Relaxed structures: Ti2TaSi6

In Ti2TaSi6, one Ta atom in 4 was replaced by V, Nb or Hf. All runs used one cell of 36 atoms, in which the atoms and the lattice relaxed.

Ti2TaSi6 (C222), relaxed in N12 (VASP):
{"group": "C222", "cell": {"a": 4.714, "b": 8.145, "c": 6.526}, "sites": [["Si", "4g", 0, 0.3357, 0], ["Si", "8l", 0.239, 0.4183, 0.3368], ["Ta", "2a", 0, 0, 0], ["Ti", "4k", 0.25, 0.25, 0.6674]]}

V substituting for Ta in Ti2TaSi6 (C222), 1 in 4, relaxed in r2SCAN (our DFT code):
{"group": "F222", "cell": {"a": 9.427, "b": 13.073, "c": 16.308}, "sites": [["Si", "8g", 0, 0, 0.1657], ["Si", "8g", 0, 0, 0.3319], ["Si", "16k", 0.118, 0.168, 0.7907], ["Si", "16k", 0.1183, 0.168, 0.2905], ["Si", "16k", 0.1274, 0.1649, 0.9605], ["Si", "16k", 0.1325, 0.1683, 0.4598], ["Si", "16k", 0.2464, 0.0002, 0.0805], ["Ta", "4b", 0, 0, 0.5], ["Ta", "8i", 0.25, 0.0001, 0.75], ["Ti", "16k", 0.1255, 0.1664, 0.1253], ["Ti", "16k", 0.1261, 0.166, 0.6246], ["V", "4a", 0, 0, 0]]}

V substituting for Ta in Ti2TaSi6 (C222), 1 in 4, relaxed in PBEsol (our DFT code):
{"group": "F222", "cell": {"a": 9.39, "b": 13.048, "c": 16.24}, "sites": [["Si", "8g", 0, 0, 0.1653], ["Si", "8g", 0, 0, 0.3322], ["Si", "16k", 0.119, 0.1681, 0.791], ["Si", "16k", 0.1192, 0.1681, 0.2909], ["Si", "16k", 0.1267, 0.1649, 0.9601], ["Si", "16k", 0.1315, 0.1685, 0.4595], ["Si", "16k", 0.2465, 0.0002, 0.0808], ["Ta", "4b", 0, 0, 0.5], ["Ta", "8i", 0.25, 0.0001, 0.75], ["Ti", "16k", 0.1255, 0.1664, 0.1253], ["Ti", "16k", 0.1261, 0.1661, 0.6246], ["V", "4a", 0, 0, 0]]}

V substituting for Ta in Ti2TaSi6 (C222), 1 in 4, relaxed in N12 (VASP):
{"group": "F222", "cell": {"a": 9.382, "b": 13.014, "c": 16.242}, "sites": [["Si", "8g", 0, 0, 0.1654], ["Si", "8g", 0, 0, 0.3325], ["Si", "16k", 0.1191, 0.1683, 0.7911], ["Si", "16k", 0.1193, 0.1682, 0.2909], ["Si", "16k", 0.1269, 0.165, 0.96], ["Si", "16k", 0.1314, 0.1687, 0.4595], ["Si", "16k", 0.2464, 0, 0.919], ["Ta", "4b", 0, 0, 0.5], ["Ta", "8i", 0.25, 0.0001, 0.75], ["Ti", "16k", 0.1254, 0.1665, 0.1252], ["Ti", "16k", 0.126, 0.1664, 0.6245], ["V", "4a", 0, 0, 0]]}

V substituting for Ta in Ti2TaSi6 (C222), 1 in 4, relaxed in HSE06 (our DFT code):
{"group": "F222", "cell": {"a": 9.416, "b": 13.031, "c": 16.287}, "sites": [["Si", "8g", 0, 0, 0.1653], ["Si", "8g", 0, 0, 0.3321], ["Si", "16k", 0.1178, 0.168, 0.7907], ["Si", "16k", 0.1182, 0.1681, 0.2905], ["Si", "16k", 0.1274, 0.1647, 0.9604], ["Si", "16k", 0.1327, 0.1685, 0.4599], ["Si", "16k", 0.2463, 0.0002, 0.0806], ["Ta", "4b", 0, 0, 0.5], ["Ta", "8i", 0.25, 0.0001, 0.75], ["Ti", "16k", 0.1255, 0.1664, 0.1253], ["Ti", "16k", 0.1262, 0.166, 0.6246], ["V", "4a", 0, 0, 0]]}

Nb substituting for Ta in Ti2TaSi6 (C222), 1 in 4, relaxed in r2SCAN (our DFT code):
{"group": "F222", "cell": {"a": 9.482, "b": 13.117, "c": 16.366}, "sites": [["Nb", "4a", 0, 0, 0], ["Si", "8g", 0, 0, 0.1684], ["Si", "8g", 0, 0, 0.3317], ["Si", "16k", 0.1183, 0.168, 0.2904], ["Si", "16k", 0.1184, 0.168, 0.7905], ["Si", "16k", 0.1314, 0.1681, 0.9596], ["Si", "16k", 0.1317, 0.168, 0.4596], ["Si", "16k", 0.2499, 0, 0.4183], ["Ta", "4b", 0, 0, 0.5], ["Ta", "8i", 0.25, 0, 0.25], ["Ti", "16k", 0.125, 0.166, 0.625], ["Ti", "16k", 0.1252, 0.1662, 0.1251]]}

Nb substituting for Ta in Ti2TaSi6 (C222), 1 in 4, relaxed in PBEsol (our DFT code):
{"group": "F222", "cell": {"a": 9.441, "b": 13.091, "c": 16.296}, "sites": [["Nb", "4a", 0, 0, 0], ["Si", "8g", 0, 0, 0.168], ["Si", "8g", 0, 0, 0.332], ["Si", "16k", 0.1193, 0.1681, 0.2908], ["Si", "16k", 0.1194, 0.1682, 0.7909], ["Si", "16k", 0.1304, 0.1681, 0.9592], ["Si", "16k", 0.1307, 0.1681, 0.4592], ["Si", "16k", 0.2499, 0, 0.082], ["Ta", "4b", 0, 0, 0.5], ["Ta", "8i", 0.25, 0, 0.75], ["Ti", "16k", 0.125, 0.166, 0.625], ["Ti", "16k", 0.1252, 0.1662, 0.1251]]}

Nb substituting for Ta in Ti2TaSi6 (C222), 1 in 4, relaxed in N12 (VASP):
{"group": "F222", "cell": {"a": 9.429, "b": 13.056, "c": 16.293}, "sites": [["Nb", "4a", 0, 0, 0], ["Si", "8g", 0, 0, 0.1678], ["Si", "8g", 0, 0, 0.3322], ["Si", "16k", 0.1195, 0.1683, 0.2908], ["Si", "16k", 0.1195, 0.1683, 0.7909], ["Si", "16k", 0.1304, 0.1684, 0.9592], ["Si", "16k", 0.1306, 0.1683, 0.4592], ["Si", "16k", 0.25, 0.0001, 0.9178], ["Ta", "4b", 0, 0, 0.5], ["Ta", "8i", 0.25, 0, 0.75], ["Ti", "16k", 0.125, 0.1663, 0.625], ["Ti", "16k", 0.1252, 0.1664, 0.1251]]}

Nb substituting for Ta in Ti2TaSi6 (C222), 1 in 4, relaxed in HSE06 (our DFT code):
{"group": "F222", "cell": {"a": 9.471, "b": 13.077, "c": 16.344}, "sites": [["Nb", "4a", 0, 0, 0], ["Si", "8g", 0, 0, 0.168], ["Si", "8g", 0, 0, 0.3319], ["Si", "16k", 0.1182, 0.1681, 0.2905], ["Si", "16k", 0.1183, 0.1681, 0.7906], ["Si", "16k", 0.1314, 0.168, 0.9596], ["Si", "16k", 0.1319, 0.1681, 0.4596], ["Si", "16k", 0.2499, 0, 0.9182], ["Ta", "4b", 0, 0, 0.5], ["Ta", "8i", 0.25, 0, 0.25], ["Ti", "16k", 0.125, 0.1659, 0.625], ["Ti", "16k", 0.1252, 0.1661, 0.1251]]}

Hf substituting for Ta in Ti2TaSi6 (C222), 1 in 4, relaxed in r2SCAN (our DFT code):
{"group": "F222", "cell": {"a": 9.514, "b": 13.158, "c": 16.404}, "sites": [["Hf", "4a", 0, 0, 0], ["Si", "8g", 0, 0, 0.17], ["Si", "8g", 0, 0, 0.3315], ["Si", "16k", 0.1183, 0.1676, 0.2906], ["Si", "16k", 0.1188, 0.1682, 0.7907], ["Si", "16k", 0.1307, 0.1678, 0.4595], ["Si", "16k", 0.1324, 0.1701, 0.9591], ["Si", "16k", 0.2482, 0.0002, 0.4179], ["Ta", "4b", 0, 0, 0.5], ["Ta", "8i", 0.25, 0.0003, 0.75], ["Ti", "16k", 0.1252, 0.1657, 0.6253], ["Ti", "16k", 0.1253, 0.1663, 0.1251]]}

Hf substituting for Ta in Ti2TaSi6 (C222), 1 in 4, relaxed in PBEsol (our DFT code):
{"group": "F222", "cell": {"a": 9.472, "b": 13.131, "c": 16.333}, "sites": [["Hf", "4a", 0, 0, 0], ["Si", "8g", 0, 0, 0.1696], ["Si", "8g", 0, 0, 0.3318], ["Si", "16k", 0.1193, 0.1678, 0.2909], ["Si", "16k", 0.1198, 0.1683, 0.791], ["Si", "16k", 0.1298, 0.1679, 0.4591], ["Si", "16k", 0.1312, 0.1702, 0.9587], ["Si", "16k", 0.2484, 0.0001, 0.4176], ["Ta", "4b", 0, 0, 0.5], ["Ta", "8i", 0.25, 0.0002, 0.75], ["Ti", "16k", 0.1252, 0.1656, 0.6253], ["Ti", "16k", 0.1253, 0.1663, 0.1251]]}

Hf substituting for Ta in Ti2TaSi6 (C222), 1 in 4, relaxed in N12 (VASP):
{"group": "F222", "cell": {"a": 9.455, "b": 13.092, "c": 16.323}, "sites": [["Hf", "4a", 0, 0, 0], ["Si", "8g", 0, 0, 0.1694], ["Si", "8g", 0, 0, 0.3319], ["Si", "16k", 0.1195, 0.1681, 0.291], ["Si", "16k", 0.1199, 0.1685, 0.7911], ["Si", "16k", 0.1297, 0.168, 0.459], ["Si", "16k", 0.1311, 0.1705, 0.9587], ["Si", "16k", 0.2486, 0.0001, 0.5825], ["Ta", "4b", 0, 0, 0.5], ["Ta", "8i", 0.25, 0.0002, 0.75], ["Ti", "16k", 0.1252, 0.166, 0.6253], ["Ti", "16k", 0.1252, 0.1664, 0.1249]]}

Hf substituting for Ta in Ti2TaSi6 (C222), 1 in 4, relaxed in HSE06 (our DFT code):
{"group": "F222", "cell": {"a": 9.505, "b": 13.125, "c": 16.384}, "sites": [["Hf", "4a", 0, 0, 0], ["Si", "8g", 0, 0, 0.1699], ["Si", "8g", 0, 0, 0.3317], ["Si", "16k", 0.1181, 0.1677, 0.2906], ["Si", "16k", 0.1188, 0.1683, 0.7907], ["Si", "16k", 0.1308, 0.1679, 0.4594], ["Si", "16k", 0.1324, 0.1704, 0.959], ["Si", "16k", 0.2483, 0.0002, 0.4177], ["Ta", "4b", 0, 0, 0.5], ["Ta", "8i", 0.25, 0.0003, 0.75], ["Ti", "16k", 0.1252, 0.1657, 0.6253], ["Ti", "16k", 0.1254, 0.1663, 0.1251]]}
